Relaxed structures: B5P2As2Sb

In B5P2As2Sb, every B atom was replaced by Al or Ga. Each began in the structure of B5P2As2Sb, and the atoms and the lattice relaxed within its symmetry.

B5P2As2Sb (Imm2), relaxed in SCAN (VASP):
{"group": "Imm2", "cell": {"a": 3.368, "b": 3.37, "c": 23.969}, "sites": [["As", "2b", 0, 0.5, 0.1954], ["As", "2b", 0, 0.5, 0.7951], ["B", "2a", 0, 0, 0.1449], ["B", "2a", 0, 0, 0.3441], ["B", "2a", 0, 0, 0.5533], ["B", "2a", 0, 0, 0.7452], ["B", "2a", 0, 0, 0.9627], ["P", "2b", 0, 0.5, 0.007], ["P", "2b", 0, 0.5, 0.5994], ["Sb", "2b", 0, 0.5, 0.403]]}

B5P2As2Sb (Imm2), relaxed in LDA (CP2K):
{"group": "Imm2", "cell": {"a": 3.338, "b": 3.34, "c": 23.703}, "sites": [["As", "2b", 0, 0.5, 0.1956], ["As", "2b", 0, 0.5, 0.7953], ["B", "2a", 0, 0, 0.145], ["B", "2a", 0, 0, 0.3445], ["B", "2a", 0, 0, 0.5531], ["B", "2a", 0, 0, 0.7454], ["B", "2a", 0, 0, 0.9621], ["P", "2b", 0, 0.5, 0.0067], ["P", "2b", 0, 0.5, 0.5994], ["Sb", "2b", 0, 0.5, 0.4029]]}

Ga5P2As2Sb (Imm2), relaxed in r2SCAN (VASP):
{"group": "Imm2", "cell": {"a": 4.015, "b": 4.016, "c": 28.338}, "sites": [["As", "2b", 0, 0.5, 0.1957], ["As", "2b", 0, 0.5, 0.7954], ["Ga", "2a", 0, 0, 0.1458], ["Ga", "2a", 0, 0, 0.3453], ["Ga", "2a", 0, 0, 0.5531], ["Ga", "2a", 0, 0, 0.7455], ["Ga", "2a", 0, 0, 0.9603], ["P", "2b", 0, 0.5, 0.0067], ["P", "2b", 0, 0.5, 0.5995], ["Sb", "2b", 0, 0.5, 0.4027]]}

Ga5P2As2Sb (Imm2), relaxed in SCAN (VASP):
{"group": "Imm2", "cell": {"a": 4.009, "b": 4.01, "c": 28.334}, "sites": [["As", "2b", 0, 0.5, 0.1958], ["As", "2b", 0, 0.5, 0.7955], ["Ga", "2a", 0, 0, 0.1459], ["Ga", "2a", 0, 0, 0.3454], ["Ga", "2a", 0, 0, 0.5531], ["Ga", "2a", 0, 0, 0.7456], ["Ga", "2a", 0, 0, 0.9601], ["P", "2b", 0, 0.5, 0.0066], ["P", "2b", 0, 0.5, 0.5995], ["Sb", "2b", 0, 0.5, 0.4026]]}

Ga5P2As2Sb (Imm2), relaxed in LDA (CP2K):
{"group": "Imm2", "cell": {"a": 3.979, "b": 3.98, "c": 28.037}, "sites": [["As", "2b", 0, 0.5, 0.1957], ["As", "2b", 0, 0.5, 0.7957], ["Ga", "2a", 0, 0, 0.1456], ["Ga", "2a", 0, 0, 0.3457], ["Ga", "2a", 0, 0, 0.5529], ["Ga", "2a", 0, 0, 0.7456], ["Ga", "2a", 0, 0, 0.9602], ["P", "2b", 0, 0.5, 0.0065], ["P", "2b", 0, 0.5, 0.5993], ["Sb", "2b", 0, 0.5, 0.4029]]}
